Computed properties of Ta5WN6 (Pmm2)

Ta5WN6 was built from Ta5NbN6 (Pmm2; itself made from TaN by substitution) by replacing Nb by W.

Method
VASP relaxed the cell in r2SCAN, with PBE PAW potentials (N, Ta_pv, W_sv), a 520 eV cutoff, Gaussian smearing of 0.1 eV. A copy was also relaxed with the machine-learned potential PET-OMAD-S.

Computing times, on virtual CPUs of a shared Intel Xeon server
Method | k-points | One run
r2SCAN (VASP) | 12×4×7 | not given
r2SCAN (GPAW) | 12×4×7 | 8.7 min on 8 CPUs
revTPSS (VASP) | 12×4×7 | not given
PET-OMAD-S | n/a | under 1 s on 1 CPU
One run is the wall time to compute the 12-atom cell from scratch, at fixed geometry with those k-points, plus any analysis of its bands, orbitals and charges, which differs between methods.

The density of states is a broadened average over interpolated bands, and can be 20% or more from the value at the Fermi level itself.

Structure
The crystal is orthorhombic (Pmm2). Its primitive cell in POSCAR format:
Ta5WN6
1.0
2.9347 0 0
0 -8.6344 0
0 0 -5.0727
N W Ta
6 1 5
Direct
0.5 0.1644 0.1673
0.5 0.8356 0.1673
0.5 0.5 0.1675
0 0.1638 0.6659
0 0.8362 0.6659
0 0.5 0.666
0.5 0 0.5006
0 0 0.9994
0 0.667 0.0006
0 0.333 0.0006
0.5 0.6674 0.4996
0.5 0.3326 0.4996

Stability
At 0 K, PET-OMAD-S finds no imaginary vibration in a supercell of 48 atoms.

Properties
Property | Method and value
Formation energy (eV/atom) | r2SCAN gives −1.161, PET-OMAD-S gives −1.202
Volume per atom (Å³) | r2SCAN gives 10.71, PET-OMAD-S gives 10.54
Bulk modulus (GPa) | PET-OMAD-S gives 326
Density of states within 0.4 eV of E_F (states/eV per atom) | r2SCAN gives 0.19

It has no band gap in r2SCAN, and the states at the Fermi level are mainly Ta d and W d.